Crystal record: Ta2MoN3 (R32)

This crystal was modelled from MoN (P-6m2) by replacing 66.7% of the Mo by Ta in an ordered pattern.

How was it computed?
Structure relaxed by r2SCAN in the program VASP. Relaxed separately: PBEsol (VASP), the machine-learned potential MACE-MPA-0 and RPBE (Quantum ESPRESSO).

Computing times, on virtual CPUs of a shared server
Method | k-points | One run
r2SCAN (VASP) | 10×10×10 | not given
r2SCAN (GPAW) | 10×10×10 | 12 min on 8 CPUs
PBEsol (VASP) | 10×10×10 | not given
RPBE (Quantum ESPRESSO) | 10×10×10 | not given
MACE-MPA-0 | n/a | under 1 s on 1 CPU
One run is the wall time to compute the 6-atom cell from scratch, at fixed geometry with those k-points, plus any analysis of its bands, orbitals and charges, which differs between methods.

The density of states is a broadened average over interpolated bands, and can be 20% or more from the value at the Fermi level itself.

Where are the atoms?
The crystal is trigonal (R32). Its primitive cell in extended XYZ format, in Å:
6
Lattice="-1.4625 2.533 2.8593 -1.4625 -2.533 2.8593 2.9249 0 2.8593" pbc="T T T"
N -0.02 -1.7 4.289
N 1.482 0.833 4.289
N -1.462 0.867 4.289
Ta 0 0 8.569
Ta 0 0 2.869
Mo 0 0 5.719

What does the calculation predict?
Property | r2SCAN | PBEsol | MACE-MPA-0 | RPBE
Formation energy (eV/atom) | −1.052 | −1.089 | −0.844 | −0.710
Volume per atom (Å³) | 10.59 | 10.41 | 10.62 | 10.80
Bulk modulus (GPa) | n/a | 367 | 390 | n/a
Density of states within 0.4 eV of E_F (states/eV per atom) | 0.33 | 0.34 | n/a | 0.36
Shear modulus (GPa) | n/a | 216 | 143 | n/a
Debye temperature from elasticity (K) | n/a | 611 | 504 | n/a

It has no band gap in r2SCAN, and the states at the Fermi level are mainly Mo d and Ta d.

What is known of its stability?
At 0 K, PBEsol finds no imaginary vibration at the zone centre. Its r2SCAN energy of mixing from MoN and TaN in the P-6m2 structure is −4 meV/atom.